Trigonal YZrFeAl3 from first principles

YZrFeAl3 was built from Zr2FeAl3 (R-3m) by replacing 50% of the Zr by Ti in an ordered pattern, then replacing Ti by Y.

Structure relaxed by r2SCAN in a DFT program. Relaxed separately: the hybrid HSE06 and PBEsol.

Computing times, on virtual CPUs of a shared AMD EPYC server
Method | k-points | One run
r2SCAN | 9×9×9 | 2.8 min on 1 CPU
PBEsol | 9×9×9 | 82 s on 1 CPU
HSE06 | 7×7×7 | 91 s on 6 CPUs
PBEsol+DMFT (w2dynamics) | 10×10×10 | not given
One run is the wall time to compute the 6-atom cell from scratch, at fixed geometry with those k-points, plus any analysis of its bands, orbitals and charges, which differs between methods. DMFT's k-points and times are for primitive cells, which can have fewer atoms, and one run covers its bands and all the iterations of its loop.

r2SCAN tends to overstate a metal's moments. HSE06 tends to make a metal's bands too wide and its moments too large, so a GGA is often nearer to measurement. The density of states is a broadened average over interpolated bands, and can be 20% or more from the value at the Fermi level itself. Bulk YZrFeAl3 was computed with parallel spins. At its relaxed geometry under PBEsol, the lower of two antiparallel starts ends about 15 meV per magnetic atom higher, and no other order was tried. That test may not hold for r2SCAN, which finds much larger moments.

The crystal is trigonal (R3m). Its primitive cell in JSON:
{"lattice_angstrom": [[2.7067, 1.5627, 4.3058], [-2.7067, 1.5627, 4.3058], [0.0, -3.1254, 4.3058]], "species": ["Al", "Al", "Al", "Fe", "Y", "Zr"], "fractional": [[0.9986, 0.9986, 0.5016], [0.5016, 0.9986, 0.9986], [0.9986, 0.5016, 0.9986], [0.999, 0.999, 0.999], [0.375, 0.375, 0.375], [0.6273, 0.6273, 0.6273]]}

At 0 K, r2SCAN finds no imaginary vibration at the zone centre.

Property | Method and value
Formation energy (eV/atom) | r2SCAN gives −0.441, PBEsol gives −0.407
Spin moment per atom (μB) | r2SCAN gives 0.24, HSE06 gives 0.36, PBEsol gives 0.25
Volume per atom (Å³) | r2SCAN gives 18.21, PBEsol gives 17.47
Bulk modulus (GPa) | PBEsol gives 102
Density of states at E_F (states/eV per atom) | r2SCAN gives 0.66, HSE06 gives 0.52, PBEsol gives 1.00
Shear modulus (GPa) | PBEsol gives 64

It has no band gap in r2SCAN. It has none in HSE06 either. Dynamical mean-field theory (PBEsol+DMFT in w2dynamics; U = 6.6 eV and J = 0.82 eV on Fe d) describes the paramagnet at 600 K. Such results depend on U and J. The paramagnet is a metal whose quasiparticles are damped, so its mass enhancement is rough. It has a mass enhancement of 1.8 and unscreened d moments of up to 1.4 μB.